Orthorhombic LiSrHTa2O7 from first principles

The starting structure is a calculated one from the Materials Cloud three-dimensional crystals database, as copied in the data set Massive Atomic Diversity.

Our DFT code relaxed the cell in r2SCAN, with our DFT code's soft PAW datasets, plane waves to 500 eV, Gaussian smearing of 0.02 eV. A copy was also relaxed with the machine-learned potential SevenNet-l3i5.

Computing times, on virtual CPUs of a shared AMD EPYC server
Method | k-points | One run
r2SCAN (our DFT code) | 4×4×4 | 87 s on 1 CPU
TASK (VASP) | 4×4×4 | not given
r2SCAN+D3(BJ)-ATM (our DFT code) | 4×4×4 | 50 s on 1 CPU
HISS (our DFT code) | 3×3×3 | 97 s on 2 CPUs
HSE06 (our DFT code) | 3×3×3 | 88 s on 2 CPUs
SevenNet-l3i5 | n/a | under 1 s on 1 CPU
One run is the wall time to compute the 24-atom cell from scratch, at fixed geometry with those k-points, plus any analysis of its bands, orbitals and charges, which differs between methods. Semilocal runs correct the energies, forces and stresses of HISS (our DFT code) and HSE06 (our DFT code) for a coarse k-mesh, and a single run's time leaves them out.

Property | r2SCAN | SevenNet-l3i5
Formation energy (eV/atom) | −2.873 | −2.651

At 0 K, PBEsol in our DFT code finds it unstable, with imaginary vibration at the zone centre (down to 48i cm⁻¹).

data_LiSrHTa2O7
_symmetry_space_group_name_H-M 'Ama2'
_symmetry_Int_Tables_number 40
_cell_length_a 5.562
_cell_length_b 5.532
_cell_length_c 18.736
_cell_angle_alpha 90
_cell_angle_beta 90
_cell_angle_gamma 90
loop_
_atom_site_label
_atom_site_fract_x
_atom_site_fract_y
_atom_site_fract_z
H1 0.25 0.078 0.4987
Li1 0 0 0.9995
O1 0 0 0.1235
O2 0 0 0.3455
O3 0 0 0.6428
O4 0 0 0.8319
O5 0.25 0.2054 0.9534
O6 0.25 0.2313 0.5237
O7 0.75 0.2138 0.2346
Sr1 0.25 0.2484 0.2432
Ta1 0.25 0.2489 0.6312
Ta2 0.25 0.2479 0.8582

Li has 5 O at 1.99 to 2.32 Å; Ta has 6 O at 1.80 to 2.33 Å.